Relaxed structures: Hf3ZrPd4Ge4

A uniaxial stress strained Hf3ZrPd4Ge4 along [100]. Positive strain is tensile. Indices refer to the conventional cell of the ordered crystal (Cm). On the hexagonal axes of the simpler crystal in which Hf and Zr aren't told apart, [100] is of the type <10-12>. The atoms and the rest of the lattice relaxed, so that the only stress is the imposed one.

Hf3ZrPd4Ge4 (Cm), -1% uniaxial strain along [100], relaxed in r2SCAN:
{"group": "Cm", "cell": {"a": 15.058, "b": 4.288, "c": 7.396, "beta": 118.84}, "sites": [["Ge", "2a", 0.1392, 0, 0.4714], ["Ge", "2a", 0.1395, 0.5, 0.9732], ["Ge", "2a", 0.3893, 0, 0.0555], ["Ge", "2a", 0.3897, 0.5, 0.5569], ["Hf", "2a", 0.0005, 0.5, 0.5016], ["Hf", "2a", 0.0012, 0, 0.0021], ["Hf", "2a", 0.2509, 0, 0.2501], ["Pd", "2a", 0.0881, 0, 0.7549], ["Pd", "2a", 0.0882, 0.5, 0.255], ["Pd", "2a", 0.3395, 0.5, 0.175], ["Pd", "2a", 0.3397, 0, 0.6701], ["Zr", "2a", 0.2509, 0.5, 0.7509]]}

Hf3ZrPd4Ge4 (Cm), -1% uniaxial strain along [100], relaxed in PBEsol:
{"group": "Cm", "cell": {"a": 14.855, "b": 4.272, "c": 7.368, "beta": 119.15}, "sites": [["Ge", "2a", 0.1119, 0, 0.4447], ["Ge", "2a", 0.1124, 0.5, 0.9462], ["Ge", "2a", 0.3619, 0, 0.0286], ["Ge", "2a", 0.3622, 0.5, 0.5296], ["Hf", "2a", 0, 0.5, 0.4992], ["Hf", "2a", 0.2498, 0.5, 0.7505], ["Hf", "2a", 0.4996, 0.5, 0.9985], ["Pd", "2a", 0.1581, 0.5, 0.3273], ["Pd", "2a", 0.1582, 0, 0.8231], ["Pd", "2a", 0.4096, 0, 0.7429], ["Pd", "2a", 0.4099, 0.5, 0.2429], ["Zr", "2a", 0.2497, 0, 0.2497]]}

Hf3ZrPd4Ge4 (Cm), -0.5% uniaxial strain along [100], relaxed in r2SCAN:
{"group": "Cm", "cell": {"a": 15.134, "b": 4.282, "c": 7.398, "beta": 118.98}, "sites": [["Ge", "2a", 0.1101, 0, 0.4429], ["Ge", "2a", 0.1105, 0.5, 0.9442], ["Ge", "2a", 0.3603, 0, 0.0265], ["Ge", "2a", 0.3606, 0.5, 0.5283], ["Hf", "2a", 0.2491, 0.5, 0.7498], ["Hf", "2a", 0.4988, 0.5, 0.9983], ["Hf", "2a", 0.4995, 0, 0.4989], ["Pd", "2a", 0.1604, 0.5, 0.3298], ["Pd", "2a", 0.1607, 0, 0.8251], ["Pd", "2a", 0.412, 0, 0.7452], ["Pd", "2a", 0.412, 0.5, 0.2453], ["Zr", "2a", 0.2491, 0, 0.2489]]}

Hf3ZrPd4Ge4 (Cm), -0.5% uniaxial strain along [100], relaxed in PBEsol:
{"group": "Cm", "cell": {"a": 14.93, "b": 4.266, "c": 7.37, "beta": 119.29}, "sites": [["Ge", "2a", 0.1117, 0, 0.4444], ["Ge", "2a", 0.1122, 0.5, 0.946], ["Ge", "2a", 0.3617, 0, 0.0283], ["Ge", "2a", 0.362, 0.5, 0.5293], ["Hf", "2a", 0, 0.5, 0.4996], ["Hf", "2a", 0.2498, 0.5, 0.7504], ["Hf", "2a", 0.4996, 0.5, 0.999], ["Pd", "2a", 0.1582, 0.5, 0.3273], ["Pd", "2a", 0.1584, 0, 0.8231], ["Pd", "2a", 0.4098, 0, 0.7432], ["Pd", "2a", 0.41, 0.5, 0.2431], ["Zr", "2a", 0.2497, 0, 0.2495]]}

Hf3ZrPd4Ge4 (Cm), +0.5% uniaxial strain along [100], relaxed in r2SCAN:
{"group": "Cm", "cell": {"a": 15.221, "b": 4.268, "c": 7.405, "beta": 118.82}, "sites": [["Ge", "2a", 0.1397, 0, 0.8071], ["Ge", "2a", 0.14, 0.5, 0.3059], ["Ge", "2a", 0.3899, 0, 0.7235], ["Ge", "2a", 0.3903, 0.5, 0.223], ["Hf", "2a", 0.0005, 0.5, 0.5008], ["Hf", "2a", 0.0011, 0, 0.0016], ["Hf", "2a", 0.2508, 0, 0.2511], ["Pd", "2a", 0.0877, 0, 0.4212], ["Pd", "2a", 0.0877, 0.5, 0.9211], ["Pd", "2a", 0.339, 0.5, 0.5029], ["Pd", "2a", 0.3393, 0, 0.0083], ["Zr", "2a", 0.2509, 0.5, 0.7504]]}

Hf3ZrPd4Ge4 (Cm), +0.5% uniaxial strain along [100], relaxed in PBEsol:
{"group": "Cm", "cell": {"a": 15.017, "b": 4.253, "c": 7.376, "beta": 119.13}, "sites": [["Ge", "2a", 0.1384, 0, 0.8055], ["Ge", "2a", 0.1386, 0.5, 0.3049], ["Ge", "2a", 0.3882, 0, 0.7219], ["Ge", "2a", 0.3886, 0.5, 0.2212], ["Hf", "2a", 0.0004, 0, 0.0007], ["Hf", "2a", 0.2502, 0, 0.2505], ["Hf", "2a", 0.4999, 0, 0.5004], ["Pd", "2a", 0.0896, 0, 0.4229], ["Pd", "2a", 0.0899, 0.5, 0.9234], ["Pd", "2a", 0.3412, 0.5, 0.5055], ["Pd", "2a", 0.3414, 0, 0.0101], ["Zr", "2a", 0.2502, 0.5, 0.7498]]}

Hf3ZrPd4Ge4 (Cm), +1% uniaxial strain along [100], relaxed in r2SCAN:
{"group": "Cm", "cell": {"a": 15.233, "b": 4.262, "c": 7.409, "beta": 118.53}, "sites": [["Ge", "2a", 0.1399, 0, 0.8071], ["Ge", "2a", 0.1402, 0.5, 0.3059], ["Ge", "2a", 0.3901, 0, 0.7237], ["Ge", "2a", 0.3904, 0.5, 0.2231], ["Hf", "2a", 0.0005, 0.5, 0.5013], ["Hf", "2a", 0.0011, 0, 0.0021], ["Hf", "2a", 0.2508, 0, 0.2509], ["Pd", "2a", 0.0875, 0, 0.4211], ["Pd", "2a", 0.0875, 0.5, 0.921], ["Pd", "2a", 0.3388, 0.5, 0.5025], ["Pd", "2a", 0.3392, 0, 0.0079], ["Zr", "2a", 0.2508, 0.5, 0.7502]]}

Hf3ZrPd4Ge4 (Cm), +1% uniaxial strain along [100], relaxed in PBEsol:
{"group": "Cm", "cell": {"a": 15.029, "b": 4.246, "c": 7.379, "beta": 118.84}, "sites": [["Ge", "2a", 0.1386, 0, 0.8055], ["Ge", "2a", 0.1388, 0.5, 0.3049], ["Ge", "2a", 0.3884, 0, 0.7221], ["Ge", "2a", 0.3888, 0.5, 0.2214], ["Hf", "2a", 0.0004, 0, 0.0012], ["Hf", "2a", 0.2502, 0, 0.2503], ["Hf", "2a", 0.4999, 0, 0.5008], ["Pd", "2a", 0.0895, 0, 0.4229], ["Pd", "2a", 0.0897, 0.5, 0.9233], ["Pd", "2a", 0.341, 0.5, 0.5051], ["Pd", "2a", 0.3413, 0, 0.0097], ["Zr", "2a", 0.2502, 0.5, 0.7496]]}

Hf3ZrPd4Ge4 (Cm), +1% uniaxial strain along [100], other dimensions held, relaxed in r2SCAN:
{"group": "Cm", "cell": {"a": 15.252, "b": 4.275, "c": 7.419, "beta": 118.62}, "sites": [["Ge", "2a", 0.1399, 0, 0.8072], ["Ge", "2a", 0.1402, 0.5, 0.3059], ["Ge", "2a", 0.39, 0, 0.7237], ["Ge", "2a", 0.3904, 0.5, 0.2231], ["Hf", "2a", 0.0006, 0.5, 0.5011], ["Hf", "2a", 0.0013, 0, 0.002], ["Hf", "2a", 0.251, 0, 0.2513], ["Pd", "2a", 0.0873, 0.5, 0.9207], ["Pd", "2a", 0.0874, 0, 0.4209], ["Pd", "2a", 0.3386, 0.5, 0.5024], ["Pd", "2a", 0.339, 0, 0.0079], ["Zr", "2a", 0.251, 0.5, 0.7506]]}

Hf3ZrPd4Ge4 (Cm), +1% uniaxial strain along [100], other dimensions held, relaxed in PBEsol:
{"group": "Cm", "cell": {"a": 15.046, "b": 4.259, "c": 7.391, "beta": 118.93}, "sites": [["Ge", "2a", 0.1385, 0, 0.8056], ["Ge", "2a", 0.1388, 0.5, 0.3049], ["Ge", "2a", 0.3884, 0, 0.722], ["Ge", "2a", 0.3888, 0.5, 0.2214], ["Hf", "2a", 0.0001, 0.5, 0.5007], ["Hf", "2a", 0.0006, 0, 0.0011], ["Hf", "2a", 0.2504, 0, 0.2508], ["Pd", "2a", 0.0893, 0, 0.4226], ["Pd", "2a", 0.0895, 0.5, 0.923], ["Pd", "2a", 0.3409, 0.5, 0.505], ["Pd", "2a", 0.3411, 0, 0.0097], ["Zr", "2a", 0.2504, 0.5, 0.75]]}
